Relaxed structures: Cd7Ge

In Cd7Ge, every Ge atom was replaced by Si, Sb or Pb. Each began in the structure of Cd7Ge, and the atoms and the lattice relaxed within its symmetry.

Cd7Ge (P4/mmm), relaxed in PBE (CP2K):
{"group": "P4/mmm", "cell": {"a": 4.485, "c": 9.076}, "sites": [["Cd", "1a", 0, 0, 0], ["Cd", "1c", 0.5, 0.5, 0], ["Cd", "1d", 0.5, 0.5, 0.5], ["Cd", "4i", 0, 0.5, 0.252], ["Ge", "1b", 0, 0, 0.5]]}

Cd7Si (P4/mmm), unstable to distortion according to a learned potential, relaxed in PBEsol (VASP):
{"group": "P4/mmm", "cell": {"a": 4.339, "c": 8.727}, "sites": [["Cd", "1a", 0, 0, 0], ["Cd", "1c", 0.5, 0.5, 0], ["Cd", "1d", 0.5, 0.5, 0.5], ["Cd", "4i", 0, 0.5, 0.2545], ["Si", "1b", 0, 0, 0.5]]}

Cd7Si (P4/mmm), unstable to distortion according to a learned potential, relaxed in PBE (CP2K):
{"group": "P4/mmm", "cell": {"a": 4.46, "c": 9.001}, "sites": [["Cd", "1a", 0, 0, 0], ["Cd", "1c", 0.5, 0.5, 0], ["Cd", "1d", 0.5, 0.5, 0.5], ["Cd", "4i", 0, 0.5, 0.2566], ["Si", "1b", 0, 0, 0.5]]}

Cd7Sb (P4/mmm), relaxed in PBEsol (VASP):
{"group": "P4/mmm", "cell": {"a": 4.464, "c": 8.864}, "sites": [["Cd", "1a", 0, 0, 0], ["Cd", "1c", 0.5, 0.5, 0], ["Cd", "1d", 0.5, 0.5, 0.5], ["Cd", "4i", 0, 0.5, 0.2378], ["Sb", "1b", 0, 0, 0.5]]}

Cd7Sb (P4/mmm), relaxed in PBE (CP2K):
{"group": "P4/mmm", "cell": {"a": 4.598, "c": 9.115}, "sites": [["Cd", "1a", 0, 0, 0], ["Cd", "1c", 0.5, 0.5, 0], ["Cd", "1d", 0.5, 0.5, 0.5], ["Cd", "4i", 0, 0.5, 0.239], ["Sb", "1b", 0, 0, 0.5]]}

Cd7Pb (P4/mmm), unstable to distortion according to a learned potential, relaxed in PBE (CP2K):
{"group": "P4/mmm", "cell": {"a": 4.619, "c": 9.193}, "sites": [["Cd", "1a", 0, 0, 0], ["Cd", "1c", 0.5, 0.5, 0], ["Cd", "1d", 0.5, 0.5, 0.5], ["Cd", "4i", 0, 0.5, 0.236], ["Pb", "1b", 0, 0, 0.5]]}

Cd7Sb (P4/mmm), held on the lattice of Cd7Ge, relaxed in r2SCAN (VASP):
{"group": "P4/mmm", "cell": {"a": 4.403, "c": 8.896}, "sites": [["Cd", "1a", 0, 0, 0], ["Cd", "1c", 0.5, 0.5, 0], ["Cd", "1d", 0.5, 0.5, 0.5], ["Cd", "4i", 0, 0.5, 0.2372], ["Sb", "1b", 0, 0, 0.5]]}

Cd7Sb (P4/mmm), held on the lattice of Cd7Ge, relaxed in PBEsol (VASP):
{"group": "P4/mmm", "cell": {"a": 4.357, "c": 8.794}, "sites": [["Cd", "1a", 0, 0, 0], ["Cd", "1c", 0.5, 0.5, 0], ["Cd", "1d", 0.5, 0.5, 0.5], ["Cd", "4i", 0, 0.5, 0.2379], ["Sb", "1b", 0, 0, 0.5]]}

Cd7Sb (P4/mmm), held on the lattice of Cd7Ge, relaxed in PBE (CP2K):
{"group": "P4/mmm", "cell": {"a": 4.485, "c": 9.074}, "sites": [["Cd", "1a", 0, 0, 0], ["Cd", "1c", 0.5, 0.5, 0], ["Cd", "1d", 0.5, 0.5, 0.5], ["Cd", "4i", 0, 0.5, 0.239], ["Sb", "1b", 0, 0, 0.5]]}
